Relaxed structures: Y2Cu3InGa4

One point defect at a time was put into Y2Cu3InGa4: In-on-Y antisite; Cu interstitial. The perfect cell has 30 atoms. Its lattice was held, and the atoms relaxed.

Y2Cu3InGa4 (P-4m2), relaxed in r2SCAN:
{"group": "P-4m2", "cell": {"a": 4.106, "c": 10.617}, "sites": [["Cu", "1a", 0, 0, 0], ["Cu", "2g", 0, 0.5, 0.3742], ["Ga", "1c", 0.5, 0.5, 0.5], ["Ga", "1d", 0, 0, 0.5], ["Ga", "2g", 0, 0.5, 0.1554], ["In", "1b", 0.5, 0.5, 0], ["Y", "2g", 0, 0.5, 0.7361]]}

Y2Cu3InGa4 (P-4m2), relaxed in PBEsol:
{"group": "P-4m2", "cell": {"a": 4.075, "c": 10.551}, "sites": [["Cu", "1a", 0, 0, 0], ["Cu", "2g", 0, 0.5, 0.3742], ["Ga", "1c", 0.5, 0.5, 0.5], ["Ga", "1d", 0, 0, 0.5], ["Ga", "2g", 0, 0.5, 0.1557], ["In", "1b", 0.5, 0.5, 0], ["Y", "2g", 0, 0.5, 0.7366]]}

A neutral In-on-Y antisite in Y2Cu3InGa4 (P-4m2), 30-atom cell, relaxed in r2SCAN:
30
Lattice="4.1063 4.1063 0 -8.2126 4.1063 0 0 0 10.6172" pbc="T T T"
Cu -4.106 4.106 0.011
In -2.053 6.159 0.006
Ga -6.217 4.138 1.625
Ga -1.996 4.075 1.625
Ga 2.053 4.106 1.623
Y -4.098 2.067 2.772
Y -4.115 6.146 2.772
In 0 2.053 3.048
Cu -1.996 4.055 3.967
Cu 2.053 4.106 3.964
Cu -6.216 4.158 3.967
Ga -4.106 4.106 5.244
Ga -2.053 6.159 5.244
Ga -2.107 2.028 5.385
Ga 0.028 4.163 5.389
Ga -6.106 6.185 5.385
Ga -4.134 8.156 5.389
Cu 0 2.053 6.641
Cu -4.178 2.125 6.658
Cu -4.035 6.088 6.658
Y -6.165 4.1 7.804
Y -2.048 4.113 7.804
Y 2.053 4.106 7.845
Ga -4.125 2.1 8.955
Ga 0 2.053 8.967
Ga -4.088 6.113 8.955
Cu -0.003 4.138 10.5
Cu -4.103 8.18 10.5
In -2.069 2.046 10.584
In -6.144 6.166 10.584

A neutral In-on-Y antisite in Y2Cu3InGa4 (P-4m2), 30-atom cell, relaxed in PBEsol:
30
Lattice="4.0754 4.0754 0 -8.1508 4.0754 0 0 0 10.5511" pbc="T T T"
Cu -4.075 4.075 0.012
In -2.038 6.113 0.003
Ga -1.993 4.049 1.617
Ga -6.158 4.102 1.617
Ga 2.038 4.075 1.624
Y -4.072 2.051 2.756
Y -4.079 6.1 2.756
In 0 2.038 2.971
Cu -1.983 4.024 3.942
Cu -6.168 4.126 3.942
Cu 2.038 4.075 3.95
Ga -4.075 4.075 5.209
Ga -2.038 6.113 5.209
Ga -2.087 2.017 5.355
Ga 0.023 4.126 5.358
Ga -6.064 6.133 5.355
Ga -4.098 8.101 5.358
Cu 0 2.038 6.605
Cu -4.15 2.11 6.616
Cu -4.001 6.04 6.616
Y -6.121 4.071 7.764
Y -2.03 4.08 7.764
Y 2.038 4.075 7.797
Ga 0 2.038 8.911
Ga -4.093 2.084 8.896
Ga -4.057 6.066 8.896
Cu -0.002 4.106 10.443
Cu -4.073 8.121 10.443
In -2.055 2.028 10.518
In -6.095 6.123 10.518

A neutral Cu interstitial in Y2Cu3InGa4 (P-4m2), 30-atom cell, relaxed in r2SCAN:
31
Lattice="4.1063 4.1063 0 -8.2126 4.1063 0 0 0 10.6172" pbc="T T T"
Cu -0.013 4.306 0.168
Cu -4.112 8.015 0.673
Ga -2.1 4.125 1.585
Ga -6.024 4.14 1.693
Ga 1.948 4.099 1.737
Y -4.097 2.081 2.766
Y -0.025 2.058 2.774
Y -4.1 6.166 2.875
Cu -2.039 4.14 3.901
Cu -6.135 4.146 3.997
Cu 2.016 4.151 4.044
Ga -4.056 4.119 5.248
Ga 0.018 0.073 5.257
Ga -2.017 2.141 5.284
Ga 2.002 2.08 5.3
Ga -0.063 4.09 5.29
Ga -2.031 6.174 5.256
Cu -4.102 6.21 6.545
Cu -4.09 2.077 6.589
Cu -0.008 2.026 6.736
Y -6.004 4.122 7.63
Y 2.001 4.189 7.55
Y -2.146 4.225 7.735
Ga -4.083 2.119 8.942
Ga -4.139 6.226 8.896
Ga -0.008 2.754 8.954
Cu 0.026 0.463 9.125
In -1.988 2.003 10.577
In 1.998 2.041 10.579
Cu -4.102 4.186 10.556
In -2.068 6.229 10.574

A neutral Cu interstitial in Y2Cu3InGa4 (P-4m2), 30-atom cell, relaxed in PBEsol:
31
Lattice="4.0754 4.0754 0 -8.1508 4.0754 0 0 0 10.5511" pbc="T T T"
Cu -0.016 4.299 0.262
Cu -4.08 7.925 0.591
Ga -2.121 4.072 1.584
Ga 1.962 4.048 1.743
Ga -5.978 4.095 1.671
Y -0.024 2.032 2.735
Y -4.069 2.049 2.76
Y -4.07 6.12 2.842
Cu -2.023 4.1 3.882
Cu -6.095 4.109 3.958
Cu 2.007 4.113 4.033
Ga 0.028 0.077 5.233
Ga -4.036 4.085 5.209
Ga -2.019 6.126 5.222
Ga 1.977 2.048 5.273
Ga -1.986 2.119 5.261
Ga -0.061 4.03 5.268
Cu -4.057 2.047 6.539
Cu -4.076 6.16 6.507
Cu -0.001 1.998 6.752
Y 2.003 4.145 7.484
Y -5.937 4.076 7.6
Y -2.168 4.197 7.673
Ga -4.11 6.239 8.849
Ga -4.043 2.073 8.88
Ga -0.021 2.875 8.923
Cu 0.034 0.576 9.009
In -1.954 1.963 10.508
In 1.961 2.01 10.502
Cu -4.075 4.147 10.468
In -2.046 6.159 10.506
